Relaxed structures from a DFT study of interstitial C in Te (P3121)

They can include metastable forms and reference structures, such as a clean host or a free molecule. Learned potentials proposed many of the starting structures, and made any amorphous part.

A periodic cell (CTe54, charge -1, net moment 1 μB), relaxed in HSE06:
55
Lattice="-13.4167 0 0 -6.7084 -11.6192 0 -6.7084 3.8731 11.8911" pbc="T T T"
Te -9.486 -8.702 0.032
Te -9.557 -1.144 0.041
Te -4.987 -0.962 0.009
Te -14.07 -8.928 0.131
Te -18.437 -8.839 0.068
Te -7.224 -4.838 0.078
Te -16.376 -4.963 0.255
Te -3.204 0.082 1.935
Te -16.655 -7.864 2.039
Te -12.324 -7.735 1.964
Te -7.737 -7.69 2.019
Te -14.472 -3.895 2.01
Te -10.088 -3.948 1.967
Te -7.877 -0.197 2.035
Te -12.261 -0.055 1.977
Te -5.563 -3.764 2.095
Te -13.994 -6.626 3.929
Te -11.868 -2.973 3.899
Te -9.616 0.856 3.924
Te -4.87 1.119 3.897
Te -18.402 -6.739 3.984
Te -9.462 -6.666 3.958
Te -7.394 -2.777 3.964
Te -16.121 -2.746 3.992
Te -13.918 1.019 3.96
Te -9.841 -1.279 5.792
Te -18.004 -0.942 5.838
Te -14.016 -8.625 5.934
Te -22.854 -8.695 5.973
Te -18.423 -8.723 6.007
Te -11.813 -4.99 5.982
Te -16.262 -4.774 6.017
Te -7.313 -4.801 6.026
Te -13.913 -0.998 5.994
Te -7.692 -0.07 7.173
Te -12.254 -7.705 7.936
Te -16.484 0.092 7.937
Te -21.158 -7.666 7.981
Te -16.762 -7.605 7.996
Te -10.053 -3.904 7.958
Te -14.468 -3.829 7.976
Te -19.199 -3.579 8.01
Te -12.167 0.011 7.985
C -8.132 -0.644 9.078
Te -18.37 0.961 9.795
Te -22.88 -6.724 9.944
Te -13.955 -6.744 9.918
Te -16.147 -2.777 9.932
Te -21.014 -2.51 9.899
Te -13.878 1.06 9.939
Te -18.506 -6.624 9.967
Te -11.747 -2.917 9.954
Te -9.38 0.698 10.035
Te -18.503 -1.089 11.851
Te -20.693 2.769 11.879

A periodic cell (CTe54, charge -2), relaxed in HSE06:
55
Lattice="-13.4167 0 0 -6.7084 -11.6192 0 -6.7084 3.8731 11.8911" pbc="T T T"
Te -9.482 -8.641 0.033
Te -11.74 -4.919 0.036
Te -4.975 -0.979 0.038
Te -13.96 -8.71 0.058
Te -18.845 -9.198 0.698
Te -12.243 -0.783 1.659
Te -14.693 -4.069 1.93
Te -7.811 -7.419 2.007
Te -5.565 -3.816 1.964
Te -7.576 0.087 1.992
Te -3.202 0.091 2.043
Te -16.792 -7.686 2.081
Te -12.227 -7.665 2.051
Te -10.083 -3.88 2.065
C -19.473 -10.507 2.161
Te -20.753 -10.066 3.733
Te -16.238 -2.929 3.935
Te -7.23 -2.775 3.948
Te -9.429 0.973 3.883
Te -13.946 -6.683 4.007
Te -18.483 -6.603 3.997
Te -9.604 -6.523 4.025
Te -11.905 -2.907 3.99
Te -4.934 1.082 3.99
Te -13.98 -0.653 5.677
Te -18.563 -8.706 5.947
Te -9.528 -1.103 5.891
Te -13.986 -8.794 5.986
Te -9.537 -8.611 6.016
Te -16.187 -4.858 6.01
Te -7.293 -4.8 5.977
Te -18.389 -0.973 5.985
Te -11.813 -4.939 6.055
Te -12.286 0.059 7.766
Te -16.754 -7.73 7.938
Te -21.181 -7.566 7.937
Te -7.901 -0.054 7.907
Te -16.601 0.059 7.93
Te -12.295 -7.827 8.009
Te -18.925 -3.796 7.959
Te -14.381 -3.782 7.962
Te -10.081 -3.837 8.011
Te -9.754 0.805 9.799
Te -13.901 1.153 9.782
Te -18.39 -6.689 9.929
Te -22.872 -6.611 9.937
Te -20.674 -2.824 9.914
Te -16.157 -2.792 9.876
Te -18.378 0.967 9.889
Te -14.037 -7.033 10.007
Te -11.841 -2.956 9.968
Te -9.852 -1.324 11.772
Te -7.572 2.355 11.771
Te -15.819 2.897 11.808
Te -14.035 -0.901 11.858

A periodic cell (CTe54, charge +4), relaxed in HSE06:
55
Lattice="-13.4167 0 0 -6.7084 -11.6192 0 -6.7084 3.8731 11.8911" pbc="T T T"
Te -7.164 -4.923 0.021
Te -9.55 -1.028 0.09
Te -7.877 -7.954 1.94
Te -12.256 -7.775 1.947
Te -16.631 -7.716 1.92
Te -14.461 -3.849 1.914
Te -3.361 0.058 1.936
Te -9.918 -4.012 1.952
Te -5.452 -3.807 1.965
Te -7.752 0.028 1.992
Te -12.724 0.437 1.995
C -20.85 -9.812 2.759
Te -18.391 -6.653 3.841
Te -13.966 -6.749 3.882
Te -11.608 -2.967 3.893
Te -16.185 -2.84 3.875
Te -7.224 -2.799 3.901
Te -9.455 1.027 3.942
Te -9.66 -6.584 4.043
Te -5.024 1.047 3.951
Te -14.042 1.397 4.742
Te -16.331 -4.943 5.757
Te -14.027 -8.81 5.879
Te -18.399 -8.617 5.928
Te -11.564 -4.985 5.865
Te -20.629 -4.847 5.899
Te -18.471 -1.056 5.935
Te -9.46 -1.019 5.937
Te -22.932 -8.687 6.053
Te -14.04 -1.592 6.405
Te -12.217 -7.798 7.827
Te -14.517 -3.936 7.86
Te -9.793 -3.889 7.91
Te -18.925 -3.837 7.88
Te -7.728 0.028 7.894
Te -21.134 -7.69 8.048
Te -16.607 -7.63 8.002
Te -12.299 -0.096 8.047
Te -16.779 -0.05 7.966
Te -13.948 -6.769 9.835
Te -20.676 -2.859 9.838
Te -11.597 -2.907 9.804
Te -9.455 1.056 9.847
Te -18.447 -6.67 9.862
Te -16.263 -2.873 9.919
Te -18.446 0.991 9.903
Te -22.952 -6.746 9.984
Te -14.008 0.973 9.962
Te -16.366 -5.102 11.665
Te -25.07 -4.911 11.807
Te -22.891 -1.021 11.833
Te -7.404 2.872 11.81
Te -20.705 -4.934 11.87
Te -18.427 -1.151 11.852
Te -11.755 2.828 11.889

A periodic cell (CTe54, charge +3, net moment 1 μB), relaxed in HSE06:
55
Lattice="-13.4167 0 0 -6.7084 -11.6192 0 -6.7084 3.8731 11.8911" pbc="T T T"
Te -7.176 -4.901 0.001
Te -9.555 -1.024 0.063
Te -12.264 -7.772 1.949
Te -16.642 -7.719 1.93
Te -9.938 -3.97 1.927
Te -14.473 -3.855 1.927
Te -3.371 0.033 1.935
Te -12.658 0.345 1.915
Te -7.84 -8.074 2.032
Te -5.478 -3.821 1.962
Te -7.756 0.01 1.974
C -20.741 -9.973 2.798
Te -18.36 -6.677 3.878
Te -13.964 -6.744 3.9
Te -11.626 -2.941 3.876
Te -16.183 -2.85 3.894
Te -7.244 -2.831 3.906
Te -9.443 1.031 3.933
Te -5.054 1.021 3.927
Te -9.649 -6.707 4.071
Te -13.959 1.375 4.811
Te -13.972 -8.787 5.909
Te -11.598 -4.96 5.851
Te -20.65 -4.872 5.91
Te -16.249 -4.914 5.854
Te -5.076 -1.055 5.926
Te -9.472 -1.018 5.923
Te -18.289 -8.598 5.98
Te -9.718 -8.722 6.089
Te -14.036 -1.385 6.207
Te -12.183 -7.749 7.853
Te -14.477 -3.857 7.855
Te -9.863 -3.877 7.89
Te -18.949 -3.85 7.894
Te -16.789 -0.038 7.942
Te -7.753 0.003 7.903
Te -21.237 -7.721 7.995
Te -16.551 -7.622 8.033
Te -12.273 -0.051 7.986
Te -13.94 -6.67 9.829
Te -11.647 -2.87 9.806
Te -9.489 1.008 9.848
Te -18.435 -6.687 9.87
Te -20.683 -2.869 9.86
Te -16.224 -2.905 9.902
Te -18.454 1 9.899
Te -13.993 0.996 9.915
Te -22.943 -6.734 9.961
Te -16.359 -5.103 11.722
Te -25.102 -4.882 11.827
Te -7.39 2.927 11.758
Te -20.706 -4.927 11.871
Te -18.438 -1.1 11.859
Te -22.906 -1.04 11.856
Te -11.761 2.824 11.877

A periodic cell (CTe54, charge +2), relaxed in DD-RSH-CAM:
55
Lattice="-13.4167 0 0 -6.7084 -11.6192 0 -6.7084 3.8731 11.8911" pbc="T T T"
Te -9.573 -8.863 0.035
Te -2.896 -4.968 -0.001
Te -11.711 -5.108 0.088
Te -7.338 -5.06 0.103
Te -9.959 -3.935 1.937
Te -3.321 -0.069 1.939
Te -16.703 -7.753 1.969
Te -12.228 -7.77 2.007
Te -7.789 -7.83 2.015
Te -14.534 -3.909 1.952
Te -5.561 -3.881 1.958
Te -12.451 -0.024 1.961
Te -7.54 0.078 2.087
Te -18.454 -6.725 3.935
Te -14.004 -6.712 3.942
Te -16.275 -2.892 3.917
Te -11.749 -2.864 3.912
Te -14.118 1.017 3.921
Te -5.12 0.988 3.895
Te -9.469 1.116 3.885
Te -9.519 -6.708 3.954
Te -7.268 -2.826 3.983
Te -14.03 -1.214 5.849
Te -18.489 -8.824 5.9
Te -16.284 -4.994 5.949
Te -11.808 -4.951 5.909
Te -18.507 -1.145 5.946
Te -9.683 -1.065 5.932
Te -14.039 -8.788 5.97
Te -9.548 -8.75 5.952
Te -20.7 -4.918 5.954
Te -12.088 -0.189 7.565
Te -16.506 -0.193 7.714
Te -16.749 -7.754 7.911
Te -21.195 -7.675 7.93
Te -12.296 -7.672 7.933
Te -14.504 -3.934 7.919
Te -18.919 -3.847 7.929
Te -10.003 -3.808 7.851
Te -7.918 0.038 7.918
Te -22.881 -6.364 9.728
Te -11.762 -2.834 9.832
Te -18.483 -6.684 9.854
Te -14.072 -6.682 9.867
Te -16.226 -2.921 9.911
Te -20.661 -2.781 9.87
Te -9.638 1.013 9.877
Te -14.221 0.936 10.014
Te -17.889 0.961 9.957
C -16.074 1.618 10.64
Te -20.69 -4.875 11.874
Te -11.778 -4.891 11.86
Te -11.842 2.839 11.887
Te -7.43 2.804 11.857
Te -16.325 3.254 11.86

A periodic cell (CTe54, charge +1, net moment 1 μB), relaxed in DD-RSH-CAM:
55
Lattice="-13.4167 0 0 -6.7084 -11.6192 0 -6.7084 3.8731 11.8911" pbc="T T T"
Te -9.562 -8.873 0.029
Te -9.687 -0.538 0.004
Te -11.719 -5.113 0.094
Te -7.34 -5.045 0.074
Te -14.528 -3.924 1.939
Te -9.977 -3.935 1.949
Te -3.316 -0.097 1.926
Te -12.228 -7.787 2.004
Te -7.786 -7.843 2.008
Te -16.728 -7.746 1.959
Te -5.553 -3.905 1.96
Te -12.461 -0.009 1.984
Te -7.543 0.069 2.043
Te -18.461 -6.771 3.937
Te -13.997 -6.718 3.937
Te -9.519 -6.729 3.945
Te -16.266 -2.91 3.904
Te -11.737 -2.854 3.912
Te -7.264 -2.83 3.941
Te -5.106 0.959 3.881
Te -9.422 1.058 3.905
Te -14.134 1.009 3.957
Te -18.514 -8.903 5.936
Te -16.281 -5.006 5.93
Te -20.706 -4.907 5.936
Te -11.791 -4.927 5.904
Te -18.467 -1.152 5.927
Te -14.031 -1.154 5.933
Te -9.492 -1.079 5.885
Te -14.022 -8.799 5.963
Te -9.559 -8.762 5.958
Te -16.493 -0.178 7.746
Te -12.178 -0.085 7.742
Te -9.999 -3.757 7.833
Te -16.76 -7.792 7.903
Te -21.217 -7.672 7.933
Te -12.291 -7.68 7.934
Te -18.923 -3.86 7.916
Te -14.512 -3.937 7.914
Te -7.811 0.023 7.886
Te -22.898 -6.323 9.717
Te -11.777 -2.745 9.792
Te -9.595 0.99 9.823
Te -18.484 -6.731 9.853
Te -14.07 -6.689 9.864
Te -16.232 -2.925 9.903
Te -20.652 -2.781 9.858
Te -17.95 0.976 9.987
Te -14.334 0.973 10.029
C -16.165 1.66 10.729
Te -11.781 -4.844 11.832
Te -20.689 -4.875 11.867
Te -9.576 -1.099 11.855
Te -11.82 2.782 11.867
Te -7.418 2.805 11.862

A periodic cell (CTe54), relaxed in DD-RSH-CAM:
55
Lattice="-13.4167 0 0 -6.7084 -11.6192 0 -6.7084 3.8731 11.8911" pbc="T T T"
Te -5.049 -8.739 0
Te -16.106 -4.934 0.032
Te -5.078 -1.119 0.004
Te -9.526 -0.997 0.035
Te -11.874 -4.788 0.106
Te -12.211 -7.674 1.947
Te -14.253 -3.919 1.947
Te -5.767 -3.927 1.897
Te -16.729 -7.748 2.004
Te -7.77 -7.674 1.951
Te -9.978 -3.749 2.047
Te -3.281 0 1.979
Te -12.221 0.06 2.007
Te -7.753 0.067 2.019
Te -4.98 1.169 3.83
Te -13.937 -6.736 3.942
Te -9.525 -6.696 3.9
Te -16.545 -3.406 3.868
Te -7.401 -2.879 3.919
Te -14.008 1.073 3.918
Te -18.488 -6.903 4.01
Te -11.759 -2.764 3.979
Te -9.492 1.056 3.988
C -16.28 -1.789 5.108
Te -14.462 -1.153 5.81
Te -18.059 -1.01 5.799
Te -9.545 -8.766 5.933
Te -7.395 -4.994 5.934
Te -13.95 -8.808 5.968
Te -16.383 -5.417 6.038
Te -11.784 -4.882 5.966
Te -9.559 -1.008 6.021
Te -18.554 -9.134 6.095
Te -21.201 -7.717 7.935
Te -12.186 -7.701 7.938
Te -19.006 -3.97 7.895
Te -14.629 -4.008 7.865
Te -10.01 -3.8 7.936
Te -16.714 -7.916 8.001
Te -12.099 0.007 7.99
Te -7.659 0.019 7.984
Te -16.519 0.168 8.113
Te -16.313 -2.953 9.844
Te -14.005 1.023 9.807
Te -18.467 -6.803 9.907
Te -13.959 -6.698 9.879
Te -22.915 -6.65 9.899
Te -20.689 -2.849 9.855
Te -11.727 -2.714 9.863
Te -9.297 1.066 9.955
Te -18.404 1.186 9.967
Te -14.19 -1.094 11.817
Te -16.265 -4.959 11.877
Te -20.723 -4.917 11.867
Te -20.684 2.823 11.887

A periodic cell (CTe54, charge -1, net moment 1 μB), relaxed in DD-RSH-CAM:
55
Lattice="-13.4167 0 0 -6.7084 -11.6192 0 -6.7084 3.8731 11.8911" pbc="T T T"
Te -9.507 -8.737 0.035
Te -9.561 -1.164 0.047
Te -13.994 -1.139 0.007
Te -4.999 -0.996 0.007
Te -18.468 -8.856 0.06
Te -14.122 -8.944 0.089
Te -7.244 -4.865 0.085
Te -16.366 -4.993 0.235
Te -3.188 0.079 1.939
Te -16.656 -7.847 2.035
Te -12.326 -7.742 1.953
Te -7.725 -7.677 2.021
Te -14.455 -3.889 2.014
Te -10.053 -3.925 1.977
Te -7.85 -0.152 2.027
Te -12.226 -0.039 1.988
Te -5.515 -3.768 2.092
Te -14.013 -6.619 3.93
Te -11.894 -2.954 3.903
Te -9.614 0.884 3.924
Te -4.872 1.123 3.906
Te -18.422 -6.71 3.984
Te -9.48 -6.628 3.954
Te -7.362 -2.751 3.951
Te -16.154 -2.716 3.999
Te -13.926 1.051 3.955
Te -9.898 -1.329 5.798
Te -14.056 -8.695 5.938
Te -18.029 -0.973 5.858
Te -18.441 -8.755 5.999
Te -22.87 -8.706 5.974
Te -11.866 -5.055 5.984
Te -16.28 -4.817 6.018
Te -7.31 -4.814 6.017
Te -13.944 -1.018 5.988
Te -7.69 -0.096 7.146
Te -12.244 -7.717 7.938
Te -10.063 -3.887 7.94
Te -21.142 -7.647 7.974
Te -16.731 -7.6 7.976
Te -14.466 -3.832 7.98
Te -19.131 -3.615 8.003
Te -12.155 0.016 7.983
Te -16.458 0.102 7.955
C -8.047 -0.586 9.097
Te -18.334 1.013 9.83
Te -22.887 -6.673 9.93
Te -13.967 -6.739 9.926
Te -11.766 -2.885 9.945
Te -16.171 -2.766 9.943
Te -20.955 -2.503 9.924
Te -13.89 1.085 9.937
Te -18.496 -6.615 9.954
Te -9.355 0.723 10.02
Te -18.496 -1.112 11.884

A periodic cell (CTe54, charge -2), relaxed in DD-RSH-CAM:
55
Lattice="-13.4167 0 0 -6.7084 -11.6192 0 -6.7084 3.8731 11.8911" pbc="T T T"
Te -9.513 -8.69 0.034
Te -11.76 -4.938 0.046
Te -5.005 -1.015 0.017
Te -13.977 -8.723 0.061
Te -18.85 -9.176 0.656
Te -12.215 -0.77 1.66
Te -14.65 -4.032 1.945
Te -7.782 -7.431 2.008
Te -5.547 -3.815 1.967
Te -7.557 0.079 1.988
Te -3.204 0.09 2.043
C -19.46 -10.487 2.144
Te -16.74 -7.659 2.079
Te -12.197 -7.661 2.061
Te -10.059 -3.877 2.073
Te -20.752 -10.056 3.718
Te -16.258 -2.885 3.938
Te -9.408 0.999 3.89
Te -13.944 -6.653 4.007
Te -18.495 -6.59 3.982
Te -9.609 -6.507 4.019
Te -11.907 -2.864 3.999
Te -7.25 -2.765 3.952
Te -4.951 1.085 3.997
Te -13.986 -0.695 5.7
Te -18.555 -8.72 5.94
Te -9.542 -1.127 5.909
Te -14.002 -8.83 5.995
Te -9.552 -8.648 6.003
Te -11.846 -4.972 6.05
Te -16.215 -4.873 6.006
Te -7.313 -4.833 5.972
Te -18.409 -1.012 5.998
Te -12.264 0.066 7.778
Te -16.727 -7.712 7.942
Te -21.146 -7.577 7.914
Te -7.871 -0.056 7.913
Te -16.573 0.051 7.94
Te -12.276 -7.836 8.008
Te -18.905 -3.791 7.963
Te -14.377 -3.795 7.968
Te -10.072 -3.838 8.016
Te -9.758 0.843 9.805
Te -13.934 1.175 9.785
Te -18.398 -6.665 9.928
Te -22.864 -6.604 9.908
Te -20.685 -2.805 9.913
Te -16.177 -2.793 9.886
Te -18.392 0.974 9.884
Te -14.058 -7.01 9.995
Te -11.861 -2.917 9.969
Te -9.831 -1.333 11.797
Te -7.584 2.35 11.774
Te -15.836 2.872 11.789
Te -14.054 -0.938 11.866

A periodic cell (CTe54, charge +4), relaxed in DD-RSH-CAM:
55
Lattice="-13.4167 0 0 -6.7084 -11.6192 0 -6.7084 3.8731 11.8911" pbc="T T T"
Te -9.544 -1.03 0.062
Te -16.594 -7.726 1.93
Te -9.903 -3.972 1.936
Te -14.465 -3.857 1.934
Te -3.351 0.043 1.918
Te -7.798 -8.032 1.967
Te -12.229 -7.762 1.956
Te -5.461 -3.827 1.952
Te -7.713 0.02 1.973
Te -12.644 0.366 1.959
C -20.763 -9.927 2.764
Te -18.376 -6.677 3.864
Te -13.988 -6.737 3.9
Te -11.627 -2.925 3.875
Te -16.206 -2.848 3.906
Te -7.244 -2.794 3.905
Te -9.429 1.047 3.946
Te -5.048 1.059 3.92
Te -9.679 -6.584 4.081
Te -14.024 1.36 4.784
Te -16.307 -4.979 5.826
Te -11.588 -4.991 5.838
Te -13.996 -8.828 5.902
Te -20.653 -4.88 5.912
Te -9.461 -1.058 5.918
Te -5.083 -1.068 5.921
Te -18.372 -8.679 5.951
Te -9.65 -8.688 6.112
Te -14.056 -1.499 6.282
Te -12.17 -7.751 7.836
Te -14.508 -3.881 7.868
Te -9.794 -3.867 7.905
Te -18.913 -3.844 7.884
Te -16.767 -0.037 7.946
Te -7.715 0.007 7.895
Te -21.158 -7.681 8.024
Te -16.576 -7.647 8.028
Te -12.248 -0.063 8.007
Te -11.629 -2.858 9.803
Te -18.474 -6.666 9.853
Te -14.003 -6.701 9.893
Te -20.692 -2.839 9.853
Te -16.282 -2.828 9.919
Te -18.462 1.029 9.883
Te -13.992 1.045 9.907
Te -9.484 1.039 9.851
Te -22.962 -6.68 9.991
Te -16.359 -5.105 11.702
Te -25.086 -4.939 11.8
Te -22.91 -1.079 11.847
Te -7.416 2.847 11.797
Te -20.702 -4.944 11.879
Te -18.444 -1.125 11.852
Te -13.908 -1.028 11.881
Te -11.783 2.792 11.87

A periodic cell (CTe54, charge +3, net moment 1 μB), relaxed in DD-RSH-CAM:
55
Lattice="-13.4167 0 0 -6.7084 -11.6192 0 -6.7084 3.8731 11.8911" pbc="T T T"
Te -9.562 -1.046 0.049
Te -16.614 -7.717 1.929
Te -9.919 -3.958 1.938
Te -14.454 -3.852 1.932
Te -3.353 0.032 1.919
Te -12.626 0.342 1.909
Te -7.798 -8.056 2.016
Te -12.238 -7.762 1.957
Te -5.467 -3.83 1.957
Te -7.741 0.008 1.974
C -20.727 -9.974 2.779
Te -18.357 -6.66 3.878
Te -13.977 -6.723 3.906
Te -11.639 -2.919 3.883
Te -16.191 -2.839 3.907
Te -7.252 -2.816 3.914
Te -5.066 1.04 3.913
Te -9.435 1.055 3.946
Te -9.648 -6.683 4.065
Te -13.955 1.363 4.802
Te -13.98 -8.808 5.917
Te -16.264 -4.95 5.864
Te -11.625 -4.977 5.857
Te -20.669 -4.9 5.921
Te -9.478 -1.051 5.921
Te -5.087 -1.075 5.924
Te -18.299 -8.626 5.983
Te -9.75 -8.733 6.079
Te -14.039 -1.403 6.182
Te -12.162 -7.734 7.862
Te -18.922 -3.852 7.893
Te -14.474 -3.872 7.88
Te -9.846 -3.869 7.9
Te -16.766 -0.031 7.937
Te -7.731 0.006 7.897
Te -21.217 -7.726 7.997
Te -16.527 -7.63 8.03
Te -12.245 -0.044 7.981
Te -11.661 -2.842 9.81
Te -9.503 1.027 9.842
Te -18.453 -6.673 9.854
Te -13.959 -6.657 9.857
Te -16.248 -2.869 9.916
Te -20.692 -2.849 9.862
Te -18.459 1.026 9.887
Te -13.995 1.036 9.896
Te -22.949 -6.706 9.963
Te -16.385 -5.098 11.738
Te -25.121 -4.908 11.819
Te -7.394 2.881 11.775
Te -20.712 -4.95 11.876
Te -22.919 -1.068 11.857
Te -18.451 -1.113 11.861
Te -13.907 -1.037 11.883
Te -11.782 2.791 11.87

A periodic cell (Te54), relaxed in HSE06:
54
Lattice="-13.4167 0 0 -6.7084 -11.6192 0 -6.7084 3.8731 11.8911" pbc="T T T"
Te -18.455 -8.798 0.036
Te -13.981 -8.777 0.028
Te -9.512 -8.787 0.028
Te -16.229 -4.917 0.028
Te -11.746 -4.91 0.026
Te -7.279 -4.923 0.031
Te -13.994 -1.05 0.029
Te -9.507 -1.037 0.031
Te -5.041 -1.034 0.024
Te -16.723 -7.755 2.011
Te -7.779 -7.759 2.012
Te -12.243 -7.747 2.007
Te -14.492 -3.879 2.003
Te -10.013 -3.879 2.009
Te -5.547 -3.882 2.006
Te -12.258 -0.025 2.011
Te -7.772 -0.002 2.006
Te -3.308 -0.004 2.005
Te -18.436 -6.756 3.971
Te -9.492 -6.75 3.969
Te -13.96 -6.744 3.966
Te -16.208 -2.884 3.963
Te -11.731 -2.886 3.967
Te -7.257 -2.874 3.965
Te -13.971 0.966 3.977
Te -9.488 0.997 3.964
Te -5.014 1.008 3.965
Te -22.933 -8.789 5.979
Te -18.462 -8.8 5.976
Te -13.979 -8.788 5.976
Te -20.696 -4.912 5.976
Te -16.226 -4.918 5.976
Te -11.753 -4.923 5.983
Te -14.007 -1.079 5.984
Te -18.461 -1.035 5.972
Te -9.513 -1.044 5.971
Te -16.729 -7.756 7.95
Te -21.198 -7.754 7.951
Te -12.25 -7.753 7.957
Te -18.963 -3.871 7.952
Te -14.492 -3.873 7.953
Te -10.016 -3.882 7.956
Te -16.729 -0.003 7.953
Te -12.263 -0.031 7.956
Te -7.787 -0.003 7.951
Te -13.967 -6.751 9.911
Te -22.906 -6.746 9.909
Te -18.441 -6.744 9.904
Te -20.674 -2.864 9.909
Te -16.204 -2.871 9.912
Te -11.732 -2.889 9.914
Te -18.436 1.009 9.912
Te -13.969 0.987 9.912
Te -9.502 1 9.91

A periodic cell (CTe54, charge -1, atomic moments summing to 0.5 μB), relaxed in r2SCAN+rVV10:
55
Lattice="-13.4167 0 0 -6.7084 -11.6192 0 -6.7084 3.8731 11.8911" pbc="T T T"
Te -9.502 -8.734 0.029
Te -9.579 -1.192 0.043
Te -18.462 -8.869 0.062
Te -14.089 -8.938 0.104
Te -7.249 -4.879 0.088
Te -16.393 -5 0.257
Te -12.295 -7.73 1.948
Te -3.174 0.085 1.937
Te -16.622 -7.857 2.036
Te -7.703 -7.688 2.023
Te -10.049 -3.956 1.971
Te -14.44 -3.896 2.004
Te -7.84 -0.167 2.017
Te -12.222 -0.043 1.985
Te -5.521 -3.766 2.102
Te -14.014 -6.604 3.931
Te -11.882 -2.942 3.901
Te -9.602 0.91 3.93
Te -4.899 1.148 3.885
Te -18.427 -6.703 3.983
Te -9.469 -6.629 3.961
Te -16.145 -2.713 3.995
Te -7.4 -2.738 3.951
Te -13.927 1.06 3.96
Te -9.854 -1.305 5.801
Te -18.048 -0.977 5.831
Te -14.051 -8.665 5.946
Te -18.432 -8.753 6.002
Te -22.874 -8.726 5.972
Te -11.839 -5.042 5.987
Te -20.734 -4.837 6.025
Te -16.296 -4.811 6.029
Te -13.93 -1.029 5.993
Te -7.667 -0.06 7.203
Te -12.217 -7.707 7.942
Te -16.458 0.087 7.932
Te -21.126 -7.674 7.981
Te -16.731 -7.615 8.004
Te -10.021 -3.897 7.954
Te -14.435 -3.824 7.975
Te -19.155 -3.612 8.018
Te -12.133 0.025 7.981
C -8.148 -0.644 9.1
Te -18.378 0.991 9.782
Te -22.886 -6.688 9.938
Te -13.971 -6.71 9.915
Te -11.766 -2.879 9.949
Te -16.17 -2.753 9.926
Te -21.024 -2.495 9.922
Te -13.893 1.081 9.936
Te -18.515 -6.588 9.96
Te -9.401 0.739 10.033
Te -18.51 -1.123 11.851
Te -20.702 2.738 11.881
Te -11.695 2.87 11.886

A periodic cell (CTe54, charge -1, net moment 1 μB), relaxed in HSE06:
55
Lattice="-13.4167 0 0 -6.7084 -11.6192 0 -6.7084 3.8731 11.8911" pbc="T T T"
Te -18.464 -8.692 0.044
Te -14.012 -8.696 0.017
Te -9.677 -8.682 0.04
Te -13.96 -1.194 0.046
Te -9.598 -0.976 0.039
Te -3.478 0.369 1.842
Te -14.228 -4.01 1.875
Te -7.874 -7.763 2.032
Te -12.286 -7.638 1.996
Te -5.75 -3.963 1.966
Te -9.994 -3.843 2.011
Te -7.842 0.061 2.002
Te -16.811 -7.728 2.063
Te -12.308 -0.068 2.065
Te -16.354 -2.822 3.303
Te -7.355 -2.844 3.949
Te -5.127 1.202 3.886
Te -18.569 -6.879 4.029
Te -9.558 -6.702 3.974
Te -13.985 -6.618 3.963
Te -11.73 -2.845 3.984
Te -14.101 0.628 4.046
Te -9.528 1.049 3.997
C -15.448 -2.955 5.133
Te -5.024 -0.936 5.837
Te -9.611 -8.751 5.973
Te -14.023 -8.712 5.984
Te -11.756 -4.871 6.026
Te -7.367 -4.888 5.968
Te -14.145 -1.527 5.98
Te -9.526 -0.982 6
Te -18.556 -8.979 6.086
Te -15.994 -4.678 6.115
Te -16.806 -7.789 7.937
Te -21.287 -7.721 7.944
Te -18.968 -3.83 7.869
Te -16.722 0.033 7.872
Te -7.646 0.019 7.926
Te -12.303 -7.735 7.989
Te -10.014 -3.783 7.978
Te -12.178 0.101 8.082
Te -14.349 -3.885 8.237
Te -18.549 -6.693 9.83
Te -22.96 -6.674 9.925
Te -20.641 -2.813 9.865
Te -16.293 -2.759 9.915
Te -11.685 -2.667 9.92
Te -18.402 1.046 9.861
Te -14.024 1.05 9.895
Te -9.267 1.005 9.926
Te -13.994 -6.823 9.999
Te -11.874 2.949 11.847
Te -22.777 -1.057 11.851
Te -18.428 -1.044 11.881
Te -14.163 -1.035 11.862

A periodic cell (CTe54), relaxed in DD-RSH-CAM:
55
Lattice="-13.4167 0 0 -6.7084 -11.6192 0 -6.7084 3.8731 11.8911" pbc="T T T"
Te -18.439 -8.8 0.02
Te -9.536 -8.8 0.004
Te -7.311 -4.982 0.022
Te -9.534 -1.106 0.104
Te -5.181 -0.931 0.077
Te -11.718 -5.224 0.171
Te -12.281 -7.775 1.906
Te -14.56 -3.729 1.92
Te -16.656 -7.768 1.968
Te -7.744 -7.779 1.989
Te -9.917 -3.984 2.031
Te -5.534 -3.908 1.983
Te -12.259 0.028 1.959
Te -3.332 0.048 2.005
Te -7.811 -0.147 2.073
Te -18.424 -6.715 3.921
Te -13.972 -6.55 3.863
Te -7.29 -2.889 3.939
Te -16.265 -2.783 3.916
Te -13.998 1.048 3.924
Te -9.479 -6.748 3.953
Te -11.639 -2.833 4.003
Te -9.583 0.893 3.993
Te -5.054 1.05 3.97
Te -13.96 -8.558 5.884
Te -16.196 -4.945 5.909
Te -9.703 -1.25 5.907
Te -13.995 -1.095 5.916
Te -22.93 -8.828 5.982
Te -18.514 -8.765 5.969
Te -20.704 -4.977 5.972
Te -11.724 -4.973 6.009
Te -18.478 -1.077 5.97
Te -16.618 -0.114 7.803
Te -12.218 -7.624 7.926
Te -18.916 -3.917 7.899
Te -14.457 -3.871 7.888
Te -12.333 0.028 7.938
Te -8.137 0.51 7.885
Te -21.19 -7.737 7.972
Te -16.861 -7.637 7.995
Te -9.965 -3.867 7.956
C -20.228 -0.494 9.091
Te -20.553 -2.408 9.758
Te -18.643 0.631 9.765
Te -13.995 -6.594 9.864
Te -16.194 -2.854 9.852
Te -11.734 -2.836 9.899
Te -14.076 1.02 9.915
Te -22.887 -6.694 9.962
Te -18.688 -6.498 9.985
Te -9.904 1.366 10.014
Te -9.611 -0.876 11.825
Te -20.815 -5.037 11.865
Te -7.334 2.933 11.866
